Relaxed structures: FeAlO4

In FeAlO4, every Al atom was replaced by Ga or In. Each began in the structure of FeAlO4, and the atoms and the lattice relaxed within its symmetry.

FeAlO4 (I41md), spin-polarized, relaxed in r2SCAN:
{"group": "I4_1md", "cell": {"a": 6.173, "c": 5.615}, "sites": [["Al", "4a", 0, 0, 0.2403], ["Fe", "4a", 0, 0, 0.7561], ["O", "8b", 0, 0.3039, 0.2371], ["O", "8b", 0, 0.3074, 0.7505]]}

FeAlO4 (I41md), spin-polarized, relaxed in HSE06:
{"group": "I4_1md", "cell": {"a": 6.159, "c": 5.614}, "sites": [["Al", "4a", 0, 0, 0.2404], ["Fe", "4a", 0, 0, 0.7572], ["O", "8b", 0, 0.3058, 0.2361], ["O", "8b", 0, 0.3076, 0.7509]]}

FeGaO4 (started in I41md), spin-polarized, relaxed in PBEsol:
{"group": "Imm2", "cell": {"a": 6.253, "b": 6.255, "c": 5.795}, "sites": [["Fe", "2a", 0, 0, 0.2455], ["Fe", "2b", 0, 0.5, 0.4954], ["Ga", "2a", 0, 0, 0.7566], ["Ga", "2b", 0, 0.5, 0.0067], ["O", "4c", 0.1936, 0.5, 0.7403], ["O", "4c", 0.1941, 0.5, 0.2729], ["O", "4d", 0, 0.1935, 0.4902], ["O", "4d", 0, 0.1941, 0.023]]}

FeGaO4 (started in I41md), spin-polarized, relaxed in HSE06:
{"group": "Imm2", "cell": {"a": 6.259, "b": 6.263, "c": 5.791}, "sites": [["Fe", "2a", 0, 0, 0.7574], ["Fe", "2b", 0, 0.5, 0.0071], ["Ga", "2a", 0, 0, 0.2425], ["Ga", "2b", 0, 0.5, 0.4926], ["O", "4c", 0.1919, 0, 0.9774], ["O", "4c", 0.1928, 0, 0.5085], ["O", "4d", 0, 0.3072, 0.7587], ["O", "4d", 0, 0.3083, 0.2271]]}

FeInO4 (started in I41md), spin-polarized, relaxed in PBEsol:
{"group": "Imm2", "cell": {"a": 6.497, "b": 6.498, "c": 6.2}, "sites": [["Fe", "2a", 0, 0, 0.2443], ["Fe", "2b", 0, 0.5, 0.4941], ["In", "2a", 0, 0, 0.753], ["In", "2b", 0, 0.5, 0.003], ["O", "4c", 0.1861, 0.5, 0.291], ["O", "4c", 0.1936, 0.5, 0.7246], ["O", "4d", 0, 0.1861, 0.041], ["O", "4d", 0, 0.1936, 0.4747]]}

FeInO4 (started in I41md), spin-polarized, relaxed in HSE06 (doubtful: this method may have relaxed the cell to another structure than the given one):
{"group": "Imm2", "cell": {"a": 6.716, "b": 6.716, "c": 6.288}, "sites": [["Fe", "2a", 0, 0, 0.7607], ["Fe", "2b", 0, 0.5, 0.0108], ["In", "2a", 0, 0, 0.2322], ["In", "2b", 0, 0.5, 0.4821], ["O", "4c", 0.1644, 0, 0.5303], ["O", "4c", 0.1864, 0, 0.959], ["O", "4d", 0, 0.3135, 0.2091], ["O", "4d", 0, 0.3357, 0.7802]]}

FeInO4 (I41md), held on the lattice of FeAlO4, spin-polarized, relaxed in r2SCAN:
{"group": "I4_1md", "cell": {"a": 6.172, "c": 5.615}, "sites": [["Fe", "4a", 0, 0, 0.7512], ["In", "4a", 0, 0, 0.2512], ["O", "8b", 0, 0.2933, 0.7719], ["O", "8b", 0, 0.3087, 0.2126]]}

FeInO4 (I41md), held on the lattice of FeAlO4, spin-polarized, relaxed in PBEsol:
{"group": "I4_1md", "cell": {"a": 6.169, "c": 5.606}, "sites": [["Fe", "4a", 0, 0, 0.7491], ["In", "4a", 0, 0, 0.2517], ["O", "8b", 0, 0.2923, 0.7725], ["O", "8b", 0, 0.3085, 0.2129]]}

FeInO4 (I41md), held on the lattice of FeAlO4, spin-polarized, relaxed in HSE06:
{"group": "I4_1md", "cell": {"a": 6.158, "c": 5.614}, "sites": [["Fe", "4a", 0, 0, 0.7528], ["In", "4a", 0, 0, 0.2516], ["O", "8b", 0, 0.2938, 0.7722], ["O", "8b", 0, 0.3097, 0.2114]]}
